Relaxed structures: MnN

In MnN, one N atom in 16 was replaced by C, O or S. All runs used one cell of 32 atoms, in which the atoms and the lattice relaxed.

O substituting for N in MnN (F-43m), 1 in 16, spin-polarized, relaxed in PBEsol (VASP):
{"group": "I-43m", "cell": {"a": 8.474}, "sites": [["Mn", "8c", 0.1328, 0.1328, 0.8672], ["Mn", "24g", 0.1185, 0.3711, 0.6289], ["N", "6b", 0, 0, 0.5], ["N", "24g", 0.0085, 0.2486, 0.2486], ["O", "2a", 0, 0, 0]]}

S substituting for N in MnN (F-43m), 1 in 16, spin-polarized, relaxed in PBEsol (VASP):
{"group": "I-43m", "cell": {"a": 8.513}, "sites": [["Mn", "8c", 0.148, 0.148, 0.852], ["Mn", "24g", 0.1233, 0.1233, 0.3716], ["N", "6b", 0, 0, 0.5], ["N", "24g", 0.0037, 0.2562, 0.2562], ["S", "2a", 0, 0, 0]]}
